Monoclinic Y2Sc4Al3InN10 from first principles

This crystal was derived from YSc2In2N5 (Imm2; itself made from ScN by substitution) by rearranging the Y and In atoms into a pattern of space group C2/m, then replacing 75% of the In by Al in an ordered pattern.

The geometry is from r2SCAN (VASP, 520 eV cutoff) under symmetry constraints. Single-point runs followed with the hybrid HSE06 (VASP).

Computing times, on virtual CPUs of a shared Intel Xeon server
Method | k-points | One run
r2SCAN (VASP) | 4×4×4 | not given
r2SCAN (GPAW) | 4×4×4 | 62 min on 8 CPUs
HSE06 (VASP) | 2×2×2 | not given
One run is the wall time to compute the 20-atom cell from scratch, at fixed geometry with those k-points, plus any analysis of its bands, orbitals and charges, which differs between methods.

Property | Method and value
Band gap (eV) | r2SCAN gives 1.41, HSE06 gives 2.10
Formation energy (eV/atom) | r2SCAN gives −1.585
Volume per atom (Å³) | r2SCAN gives 11.32
Harmonic-mean hole mass (m_e) | r2SCAN gives 0.56

In r2SCAN the gap is indirect; the valence edge is mainly N p; the conduction edge is mainly Sc d and Y d. Local-orbital LDA in the program SIESTA disagrees on the band gap, giving 0.88 eV.

At 0 K, the machine-learned potential SevenNet-0 finds no imaginary vibration in a supercell of 80 atoms. Its r2SCAN energy of mixing from YSc2In2N5 and YSc2Al2N5 in the C2/m structure is +9 meV/atom.

The crystal is monoclinic (C2/m). Its primitive cell in POSCAR format:
Y2Sc4Al3InN10
1.0
3.1753 4.423 0
3.2175 -4.4528 0
-1.5876 -2.2115 -7.977
N Sc Y Al In
10 4 2 3 1
Direct
0.0344 0.7077 0.5902
0.5558 0.2923 0.5902
0.8375 0.7472 0.1878
0.3503 0.2528 0.1878
0.65 0.7242 0.7858
0.1358 0.2758 0.7858
0.4545 0.7242 0.3947
0.9402 0.2758 0.3947
0.2399 0.7472 0.9927
0.7528 0.2528 0.9927
0.9947 0 0.9895
0.4959 0.5 0.9918
0.0944 0.5 0.1887
0.5955 0 0.191
0.3941 0 0.7882
0.1961 0 0.3923
0.8884 0.5 0.7767
0.2951 0.5 0.5902
0.7019 0.5 0.4038
0.7951 0 0.5902